Trigonal PtGe2SSe2 from first principles

PtGe2SSe2 was modelled from SnGe2SSe2 (P3m1; itself made from GeSe by substitution) by replacing Sn by Pt.

Structure relaxed by PBEsol in our DFT code. Relaxed separately: the machine-learned potential PET-MAD-S 1.6 and SOGGA11 (VASP).

Computing times, on virtual CPUs of a shared AMD EPYC server
Method | k-points | One run
PBEsol (our DFT code) | 10×10×2 | 74 s on 1 CPU
SOGGA11 (VASP) | 10×10×2 | not given
r2SCAN (GPAW) | 10×10×2 | not given
HSE06 (our DFT code) | 10×10×2 | 3.7 min on 8 CPUs
PET-MAD-S 1.6 | n/a | under 1 s on 1 CPU
One run is the wall time to compute the 12-atom cell from scratch, at fixed geometry with those k-points, plus any analysis of its bands, orbitals and charges, which differs between methods.

A machine-learned potential finds that this structure, once disturbed, distorts and gains at least 91 meV per atom. The formation energy's elemental references include the S8 molecule. SOGGA11 is a GGA of the Minnesota family, which keeps the gradient expansion to second order and was otherwise fitted to molecules.

The crystal is trigonal (P3m1). Its primitive cell in POSCAR format:
PtGe2SSe2
1.0
3.8174 0 0
-1.9087 3.306 0
0 0 18.0735
S Ge Se Pt
2 4 4 2
Direct
0.6667 0.3333 0.5876
0 0 0.7535
0 0 0.9854
0.3333 0.6667 0.1675
0 0 0.5112
0.3333 0.6667 0.6774
0.6667 0.3333 0.0817
0 0 0.2664
0.3333 0.6667 0.4122
0.3333 0.6667 0.898
0.6667 0.3333 0.3403
0.6667 0.3333 0.8187

Formation energy (eV/atom): PBEsol gives −0.159, PET-MAD-S 1.6 gives −0.088, SOGGA11 gives −0.108
Volume per atom (Å³): PBEsol gives 19.01, PET-MAD-S 1.6 gives 19.74, SOGGA11 gives 18.47
Highest TO phonon at Γ (cm⁻¹): PBEsol gives 244, PET-MAD-S 1.6 gives 251

It has no band gap in PBEsol. It has none in HSE06 either.

At 0 K, PBEsol finds it unstable, with imaginary vibration at the zone centre (down to 85i cm⁻¹).